Relaxed structures: Ga3Al5N8

In Ga3Al5N8, one Al atom in 10 (site 3 of 4) was replaced by Mg, Sc or Sn. All runs used one cell of 32 atoms, in which the atoms and the lattice relaxed.

Ga3Al5N8 (Pm), relaxed in r2SCAN (VASP):
{"group": "Pm", "cell": {"a": 5.068, "b": 6.269, "c": 5.429, "beta": 90.0}, "sites": [["Al", "1a", 0.5, 0, 0.3327], ["Al", "1b", 0.5003, 0.5, 0.3357], ["Al", "1b", 0.9991, 0.5, 0.6668], ["Al", "2c", 0.5003, 0.2515, 0.8325], ["Ga", "1a", 0.9987, 0, 0.6672], ["Ga", "2c", 0.9986, 0.2519, 0.1664], ["N", "1a", 0.1278, 0, 0.3316], ["N", "1a", 0.6109, 0, 0.6669], ["N", "1b", 0.1266, 0.5, 0.3429], ["N", "1b", 0.624, 0.5, 0.6668], ["N", "2c", 0.1262, 0.2565, 0.8294], ["N", "2c", 0.6111, 0.2506, 0.1665]]}

Ga3Al5N8 (Pm), relaxed in PBEsol (VASP):
{"group": "Pm", "cell": {"a": 5.07, "b": 6.274, "c": 5.433, "beta": 90.0}, "sites": [["Al", "1a", 0.4997, 0, 0.6672], ["Al", "1b", 0.0008, 0.5, 0.3332], ["Al", "1b", 0.4995, 0.5, 0.6646], ["Al", "2c", 0.4995, 0.2513, 0.1674], ["Ga", "1a", 0.0014, 0, 0.3329], ["Ga", "2c", 0.0014, 0.2516, 0.8336], ["N", "1a", 0.388, 0, 0.3331], ["N", "1a", 0.8732, 0, 0.6681], ["N", "1b", 0.3766, 0.5, 0.3332], ["N", "1b", 0.8742, 0.5, 0.6585], ["N", "2c", 0.3878, 0.2505, 0.8335], ["N", "2c", 0.8746, 0.2555, 0.1701]]}

Mg substituting for Al (site 3 of 4) in Ga3Al5N8 (Pm), 1 in 10, spin-polarized, relaxed in r2SCAN (VASP):
32
Lattice="-5.0705 0 -5.4698 5.0709 0 -5.4701 5.0707 -6.3051 -0.0002" pbc="T T T"
N 3.083 -4.726 -10.011
Al 2.545 -3.15 -9.109
N 0.507 0 -9.127
Al -0.004 -3.15 -7.297
Al 5.067 -3.155 -7.298
N 3.165 -3.138 -7.31
N -1.992 0 -7.282
Ga -0.012 0 -7.279
N 3.137 0 -7.155
N 0.643 -4.677 -6.402
Al 2.547 -4.697 -6.394
N 5.716 -4.689 -6.408
Al 7.621 -4.723 -6.371
Al -2.524 -1.608 -6.394
N 0.645 -1.616 -6.408
Al 2.551 -1.582 -6.371
Ga -0.019 -4.705 -4.57
Ga 5.06 -4.705 -4.57
N 3.136 -4.613 -4.632
N -1.934 -1.693 -4.632
Ga -0.011 -1.6 -4.569
Ga 5.052 -1.6 -4.57
N 3.083 -1.579 -4.541
N 0.632 0 -3.652
N 0.646 -3.158 -3.593
Al 2.545 -3.155 -3.639
N 5.717 -3.147 -3.593
Mg -2.495 0 -3.646
Al 2.542 0 -3.642
N 3.165 -3.167 -1.84
Ga -0.009 0 -1.802
N 0.643 -1.628 -0.932

Mg substituting for Al (site 3 of 4) in Ga3Al5N8 (Pm), 1 in 10, spin-polarized, relaxed in PBEsol (VASP):
32
Lattice="-5.073 0 -5.4755 5.0694 0 -5.4721 5.0712 -6.3109 0.0017" pbc="T T T"
N 3.083 -4.729 -10.018
Al 2.543 -3.152 -9.118
N 0.507 0 -9.133
Al -0.005 -3.153 -7.301
Al 5.066 -3.158 -7.299
N 3.158 -3.141 -7.315
N -1.991 0 -7.287
Ga -0.014 0 -7.292
N 3.141 0 -7.161
N 0.635 -4.688 -6.402
Al 2.546 -4.705 -6.398
N 5.709 -4.701 -6.408
Al 7.621 -4.728 -6.372
Al -2.525 -1.606 -6.399
N 0.638 -1.61 -6.41
Al 2.55 -1.583 -6.374
Ga -0.021 -4.718 -4.568
Ga 5.061 -4.711 -4.57
N 3.142 -4.62 -4.634
N -1.929 -1.691 -4.636
Ga -0.01 -1.6 -4.572
Ga 5.05 -1.593 -4.566
N 3.085 -1.581 -4.545
N 0.626 0 -3.652
N 0.639 -3.162 -3.604
Al 2.545 -3.159 -3.644
N 5.71 -3.149 -3.602
Mg -2.501 0 -3.649
Al 2.545 0 -3.643
N 3.16 -3.17 -1.841
Ga -0.009 0 -1.802
N 0.637 -1.623 -0.928

Sc substituting for Al (site 3 of 4) in Ga3Al5N8 (Pm), 1 in 10, relaxed in r2SCAN (VASP):
32
Lattice="-5.0766 0 -5.481 5.0767 0 -5.4811 5.0766 -6.33 0" pbc="T T T"
N 3.075 -4.753 -10.023
Al 2.541 -3.184 -9.13
N 0.541 0 -9.145
Al -0.002 -3.165 -7.315
Al 5.074 -3.165 -7.315
N 3.168 -3.14 -7.331
N -2.007 0 -7.292
Ga -0.028 0 -7.294
N 3.151 0 -7.139
N 0.643 -4.69 -6.409
Al 2.543 -4.701 -6.429
N 5.722 -4.707 -6.431
Al 7.623 -4.731 -6.363
Al -2.533 -1.629 -6.429
N 0.645 -1.623 -6.431
Al 2.546 -1.599 -6.363
N 3.15 -4.603 -4.659
N -1.927 -1.727 -4.659
Ga -0.033 -4.727 -4.571
Ga 5.095 -4.704 -4.589
Ga 0.018 -1.626 -4.589
Ga 5.044 -1.603 -4.571
N 3.075 -1.577 -4.542
Sc -2.467 0 -3.659
N 0.595 0 -3.66
N 0.646 -3.176 -3.6
N 5.723 -3.154 -3.6
Al 2.541 -3.146 -3.649
Al 2.52 0 -3.648
N 3.168 -3.19 -1.85
Ga 0.021 0 -1.781
N 0.643 -1.64 -0.928

Sc substituting for Al (site 3 of 4) in Ga3Al5N8 (Pm), 1 in 10, relaxed in PBEsol (VASP):
32
Lattice="-5.0772 0 -5.4825 5.0767 0 -5.482 5.0769 -6.3309 0.0002" pbc="T T T"
N 3.082 -4.753 -10.026
Al 2.542 -3.183 -9.133
N 0.544 0 -9.146
Al -0.003 -3.165 -7.316
Al 5.074 -3.166 -7.315
N 3.164 -3.141 -7.331
N -2 0 -7.295
Ga -0.027 0 -7.296
N 3.153 0 -7.153
N 0.638 -4.698 -6.407
Al 2.544 -4.706 -6.429
N 5.717 -4.714 -6.428
Al 7.623 -4.732 -6.366
Al -2.533 -1.625 -6.43
N 0.64 -1.617 -6.428
Al 2.546 -1.599 -6.366
N 3.152 -4.615 -4.654
N -1.925 -1.716 -4.655
Ga -0.031 -4.729 -4.572
Ga 5.094 -4.709 -4.587
Ga 0.017 -1.622 -4.588
Ga 5.046 -1.601 -4.571
N 3.082 -1.578 -4.544
Al 2.542 -3.148 -3.651
Sc -2.472 0 -3.659
N 0.595 0 -3.659
N 0.642 -3.176 -3.608
N 5.718 -3.155 -3.608
Al 2.524 0 -3.649
N 3.165 -3.19 -1.849
Ga 0.019 0 -1.785
N 0.638 -1.633 -0.925

Sn substituting for Al (site 3 of 4) in Ga3Al5N8 (Pm), 1 in 10, relaxed in r2SCAN (VASP):
32
Lattice="-5.1395 0 -5.493 5.1306 0 -5.4846 5.1351 -6.3337 0.0042" pbc="T T T"
N 3.084 -4.734 -10.04
N 0.396 0 -9.179
Al 2.555 -3.177 -9.131
Al -0.005 -3.157 -7.328
Al 5.13 -3.176 -7.323
N 3.212 -3.142 -7.338
N -2.045 0 -7.296
Ga -0.069 0 -7.291
N 3.242 0 -7.092
N 0.664 -4.677 -6.418
Al 2.567 -4.702 -6.444
N 5.793 -4.721 -6.444
Al 7.7 -4.722 -6.366
Al -2.569 -1.632 -6.448
N 0.658 -1.613 -6.448
Al 2.565 -1.611 -6.37
N 3.223 -4.599 -4.674
N -1.912 -1.734 -4.678
Ga -0.079 -4.701 -4.602
Ga 5.185 -4.718 -4.583
Ga 0.05 -1.616 -4.588
N 3.088 -1.599 -4.551
Ga 5.056 -1.632 -4.598
N 0.646 0 -3.657
Al 2.568 0 -3.656
N 0.659 -3.189 -3.605
Al 2.559 -3.157 -3.642
N 5.794 -3.145 -3.601
Sn -2.594 0 -3.643
N 3.216 -3.192 -1.849
Ga 0.06 0 -1.78
N 0.669 -1.657 -0.93

Sn substituting for Al (site 3 of 4) in Ga3Al5N8 (Pm), 1 in 10, relaxed in PBEsol (VASP):
32
Lattice="-5.1409 0 -5.4926 5.1335 0 -5.4856 5.1372 -6.3368 0.0035" pbc="T T T"
N 3.094 -4.737 -10.043
N 0.4 0 -9.176
Al 2.557 -3.178 -9.131
Al -0.005 -3.158 -7.327
Al 5.132 -3.178 -7.323
N 3.212 -3.146 -7.337
N -2.038 0 -7.297
Ga -0.067 0 -7.289
N 3.245 0 -7.107
N 0.66 -4.687 -6.416
Al 2.568 -4.708 -6.443
N 5.792 -4.728 -6.441
Al 7.703 -4.724 -6.37
Al -2.569 -1.629 -6.446
N 0.655 -1.608 -6.445
Al 2.566 -1.613 -6.373
N 3.23 -4.609 -4.67
N -1.907 -1.728 -4.673
Ga -0.077 -4.705 -4.602
Ga 5.188 -4.723 -4.583
Ga 0.051 -1.613 -4.586
N 3.097 -1.6 -4.554
Ga 5.06 -1.631 -4.598
N 0.646 0 -3.656
Al 2.574 0 -3.657
N 0.655 -3.19 -3.612
Al 2.561 -3.159 -3.642
N 5.792 -3.147 -3.608
Sn -2.598 0 -3.644
N 3.215 -3.191 -1.848
Ga 0.06 0 -1.785
N 0.664 -1.65 -0.927
